Magnetic moments of Gd3PtAu6B2 (R-3m)

The starting structure is that of Eu3Pt7B2 (R-3m), with Eu replaced by Gd, and the Pt on one of its sites replaced by Au.

Method
VASP relaxed the atoms and the lattice in PBE+U, with PBE PAW potentials (B, Gd, Pt, Au), a 520 eV cutoff, Gaussian smearing of 0.1 eV, U = 6 eV on Gd f and 5×5×5 k-points along the computed cell's own vectors. The spins are collinear and spin–orbit coupling is left out, so no moment has an orbital part. An atom's moment is the part within a sphere round it, so the atoms' moments needn't add up to the cell's. In a test, a search of spin orders like the one below ended with antiparallel spins for three in four known antiferromagnets, and with parallel ones for seven in eight ferromagnets.

Computing times, on virtual CPUs of a shared Intel Xeon server
Method | k-points | Work | Runs | Total CPU time
PBE+U (VASP) | 5×5×5 | 1 cell of 12 atoms, relaxed | 7 | 26 h
A total includes any relaxation, mostly from another method's geometry, and further runs for band edges, spin states, other properties or references, whose cells and meshes can differ.

A machine-learned potential finds that the relaxed structure, once disturbed, distorts and gains about 8 meV per atom or more. The PBE+U formation energy is against the pure elements, each relaxed by the same method, and has no fitted corrections. In a test on known compounds, such values lay typically 0.05 eV per atom from measured enthalpies, and over 0.18 in one case of ten. It doesn't show whether the crystal is stable against other compounds.

Results
Property | Method and value
Net spin moment of the 12-atom cell | PBE+U gives 22.58 μB
Formation energy | PBE+U gives −0.286 eV/atom
Volume | PBE+U gives 18.60 Å³ per atom

In PBE+U the state given has parallel spins, and no gap or one of under 0.1 eV. Its spins started with sizes of 7 μB on Gd. The crystal was first relaxed from a start with parallel spins, and two other patterns of signs were then tried at that geometry. The first state is the one given. The nearest other had antiparallel spins that cancel, and lay 20 meV per atom of Gd above it. An order that wasn't tried may lie lower. The relaxation kept the symmetry of the atoms and their starting spins. Any distortions of under 0.02 Å were then averaged out.

Structure
The crystal is trigonal (R-3m). Its 12-atom cell in extended XYZ format, in Å:
12
Lattice="2.9077 5.0364 0 -2.9077 5.0364 0 0 -3.3576 7.621" pbc="T T T"
B 0 0 7.551
B 0 6.715 0.07
Gd 0 0 3.385
Gd 0 6.715 4.236
Gd 0 0 0
Pt 0 3.358 3.81
Au 1.462 2.514 1.529
Au -1.462 2.514 1.529
Au 0 5.045 1.529
Au -1.462 4.201 6.092
Au 1.462 4.201 6.092
Au 0 1.67 6.092

Spin moments in μB, in the same order of atoms:
PBE+U: 0.00 0.00 7.03 7.03 7.04 −0.02 0.00 0.00 0.00 0.00 0.00 0.00